Relaxed structures: TiSi2

Biaxial strain was applied to TiSi2 in the (010) plane. Positive strain is tensile. The atoms and the rest of the lattice relaxed, so that the only stress is the imposed one.

TiSi2 (Cmcm), +0.5% biaxial strain in the (010) plane, relaxed in PBE (VASP):
{"group": "Cmcm", "cell": {"a": 3.564, "b": 13.513, "c": 3.596}, "sites": [["Si", "4c", 0, 0.2498, 0.25], ["Si", "4c", 0, 0.4408, 0.75], ["Ti", "4c", 0, 0.103, 0.75]]}

TiSi2 (Cmcm), +1% biaxial strain in the (010) plane, relaxed in PBE (VASP):
{"group": "Cmcm", "cell": {"a": 3.582, "b": 13.472, "c": 3.614}, "sites": [["Si", "4c", 0, 0.2498, 0.25], ["Si", "4c", 0, 0.4406, 0.75], ["Ti", "4c", 0, 0.1028, 0.75]]}

TiSi2 (Cmcm), +1.5% biaxial strain in the (010) plane, relaxed in PBE (VASP):
{"group": "Cmcm", "cell": {"a": 3.6, "b": 13.431, "c": 3.632}, "sites": [["Si", "4c", 0, 0.2498, 0.25], ["Si", "4c", 0, 0.4405, 0.75], ["Ti", "4c", 0, 0.1026, 0.75]]}

TiSi2 (Cmcm), +1.5% biaxial strain in the (010) plane, other dimensions held, relaxed in PBE (VASP):
{"group": "Cmcm", "cell": {"a": 3.6, "b": 13.556, "c": 3.632}, "sites": [["Si", "4c", 0, 0.2498, 0.25], ["Si", "4c", 0, 0.441, 0.75], ["Ti", "4c", 0, 0.103, 0.75]]}
